Relaxed structures: ZrH2

In ZrH2, one H atom in 32 was replaced by N or O. All runs used one cell of 48 atoms, in which the atoms and the lattice relaxed.

N substituting for H in ZrH2 (I4/mmm), 1 in 32, relaxed in r2SCAN:
{"group": "I-42m", "cell": {"a": 9.839, "c": 9.242}, "sites": [["H", "2b", 0, 0, 0.5], ["H", "4c", 0, 0.5, 0], ["H", "4d", 0, 0.5, 0.25], ["H", "4e", 0, 0, 0.2597], ["H", "8f", 0, 0.2529, 0], ["H", "8g", 0, 0.2519, 0.5], ["H", "8i", 0.2451, 0.2451, 0.755], ["H", "8i", 0.2489, 0.2489, 0.9992], ["H", "16j", 0.001, 0.2507, 0.7479], ["N", "2a", 0, 0, 0], ["Zr", "8i", 0.122, 0.122, 0.1259], ["Zr", "8i", 0.1269, 0.1269, 0.6216], ["Zr", "16j", 0.1239, 0.3742, 0.8745]]}

N substituting for H in ZrH2 (I4/mmm), 1 in 32, relaxed in PBEsol:
{"group": "I-42m", "cell": {"a": 9.814, "c": 9.069}, "sites": [["H", "2b", 0, 0, 0.5], ["H", "4c", 0, 0.5, 0], ["H", "4d", 0, 0.5, 0.25], ["H", "4e", 0, 0, 0.2612], ["H", "8f", 0, 0.252, 0], ["H", "8g", 0, 0.2525, 0.5], ["H", "8i", 0.2451, 0.2451, 0.7551], ["H", "8i", 0.2483, 0.2483, 0.999], ["H", "16j", 0.0013, 0.2508, 0.7471], ["N", "2a", 0, 0, 0], ["Zr", "8i", 0.122, 0.122, 0.127], ["Zr", "8i", 0.1272, 0.1272, 0.6206], ["Zr", "16j", 0.1237, 0.3741, 0.8746]]}

O substituting for H in ZrH2 (I4/mmm), 1 in 32, relaxed in r2SCAN:
{"group": "I-42m", "cell": {"a": 9.891, "c": 9.105}, "sites": [["H", "2b", 0, 0, 0.5], ["H", "4c", 0, 0.5, 0], ["H", "4d", 0, 0.5, 0.25], ["H", "4e", 0, 0, 0.2584], ["H", "8f", 0, 0.2512, 0], ["H", "8g", 0, 0.2518, 0.5], ["H", "8i", 0.2467, 0.2467, 0.7542], ["H", "8i", 0.249, 0.249, 0.0002], ["H", "16j", 0.0006, 0.2508, 0.7479], ["O", "2a", 0, 0, 0], ["Zr", "8i", 0.1243, 0.1243, 0.1281], ["Zr", "8i", 0.1265, 0.1265, 0.6221], ["Zr", "16j", 0.1237, 0.374, 0.8751]]}

O substituting for H in ZrH2 (I4/mmm), 1 in 32, relaxed in PBEsol:
{"group": "I-42m", "cell": {"a": 9.864, "c": 8.935}, "sites": [["H", "2b", 0, 0, 0.5], ["H", "4c", 0, 0.5, 0], ["H", "4d", 0, 0.5, 0.25], ["H", "4e", 0, 0, 0.2601], ["H", "8f", 0, 0.2508, 0], ["H", "8g", 0, 0.2524, 0.5], ["H", "8i", 0.2466, 0.2466, 0.7542], ["H", "8i", 0.2483, 0.2483, 0.9999], ["H", "16j", 0.0009, 0.2508, 0.7471], ["O", "2a", 0, 0, 0], ["Zr", "8i", 0.1241, 0.1241, 0.1287], ["Zr", "8i", 0.1268, 0.1268, 0.621], ["Zr", "16j", 0.1236, 0.374, 0.875]]}
